Relaxed structures: La5NiTe2

Films of La5NiTe2 with (010) faces were cut to different thicknesses. Each has the bulk's composition, and bare surfaces. Indices refer to the conventional cell of the ordered crystal (Pbam). The in-plane lattice was held at the bulk's, and all atoms relaxed.

The (010) surface of La5NiTe2 (Pbam), 6.3 Å film, relaxed in r2SCAN:
8
Lattice="4.6333 0 0 0 8.3087 0 0 0 17.9384" pbc="T T F"
Te 2.317 4.801 6.72
La 0 7.162 6.664
La 2.317 1.71 8.335
Ni 0 0 8.969
La 0 4.154 8.969
La 2.317 6.599 9.604
Te 2.317 3.508 11.219
La 0 1.147 11.274

The (010) surface of La5NiTe2 (Pbam), 6.3 Å film, relaxed in PBEsol:
8
Lattice="4.6023 0 0 0 8.0571 0 0 0 17.9384" pbc="T T F"
Te 2.301 4.666 6.725
La 0 6.968 6.681
La 2.301 1.714 8.37
Ni 0 0 8.969
La 0 4.029 8.969
La 2.301 6.343 9.568
Te 2.301 3.391 11.213
La 0 1.089 11.258

The (010) surface of La5NiTe2 (Pbam), 12.5 Å film, relaxed in r2SCAN:
16
Lattice="4.6333 0 0 0 8.3087 0 0 0 24.2121" pbc="T T F"
La 0 7.128 6.532
Te 2.317 4.789 6.693
La 2.317 1.729 8.138
Ni 0 0.144 8.742
La 0 4.217 8.983
La 2.317 6.674 9.542
Te 2.317 3.407 11.24
La 0 0.991 11.312
La 0 5.146 12.9
Te 2.317 7.561 12.972
La 2.317 2.519 14.67
La 0 0.063 15.229
Ni 0 4.299 15.47
La 2.317 5.884 16.074
Te 2.317 0.635 17.519
La 0 2.974 17.68

The (010) surface of La5NiTe2 (Pbam), 12.5 Å film, relaxed in PBEsol:
16
Lattice="4.6023 0 0 0 8.0571 0 0 0 24.2121" pbc="T T F"
La 0 6.931 6.639
Te 2.301 4.657 6.759
La 2.301 1.698 8.268
Ni 0 0.132 8.846
La 0 4.054 8.994
La 2.301 6.422 9.618
Te 2.301 3.322 11.234
La 0 0.985 11.385
La 0 5.013 12.828
Te 2.301 7.35 12.978
La 2.301 2.393 14.594
La 0 0.026 15.218
Ni 0 4.161 15.366
La 2.301 5.726 15.944
Te 2.301 0.628 17.453
La 0 2.903 17.573

The (010) surface of La5NiTe2 (Pbam), 18.8 Å film, relaxed in r2SCAN:
24
Lattice="4.6333 0 0 0 8.3087 0 0 0 30.4858" pbc="T T F"
La 0 7.113 6.442
Te 2.317 4.785 6.615
La 2.317 1.702 8.052
Ni 0 0.142 8.671
La 0 4.202 8.89
La 2.317 6.686 9.466
Te 2.317 3.393 11.132
La 0 0.988 11.26
La 0 5.14 12.783
Te 2.317 7.559 12.932
La 2.317 2.483 14.517
La 0 0 15.243
Ni 0 4.154 15.243
La 2.317 5.826 15.969
Te 2.317 0.75 17.554
La 0 3.168 17.702
La 0 7.321 19.226
Te 2.317 4.916 19.354
La 2.317 1.623 21.02
La 0 4.106 21.595
Ni 0 8.166 21.815
La 2.317 6.607 22.434
Te 2.317 3.524 23.871
La 0 1.195 24.044

The (010) surface of La5NiTe2 (Pbam), 18.8 Å film, relaxed in PBEsol:
24
Lattice="4.6023 0 0 0 8.0571 0 0 0 30.4858" pbc="T T F"
La 0 6.924 6.637
Te 2.301 4.661 6.753
La 2.301 1.677 8.266
Ni 0 0.126 8.866
La 0 4.038 8.968
La 2.301 6.427 9.626
Te 2.301 3.324 11.198
La 0 0.995 11.414
La 0 5.01 12.795
Te 2.301 7.333 13
La 2.301 2.389 14.511
La 0 0 15.243
Ni 0 4.029 15.243
La 2.301 5.668 15.975
Te 2.301 0.725 17.485
La 0 3.047 17.691
La 0 7.062 19.072
Te 2.301 4.733 19.287
La 2.301 1.63 20.86
La 0 4.019 21.518
Ni 0 7.932 21.619
La 2.301 6.38 22.22
Te 2.301 3.397 23.733
La 0 1.133 23.849
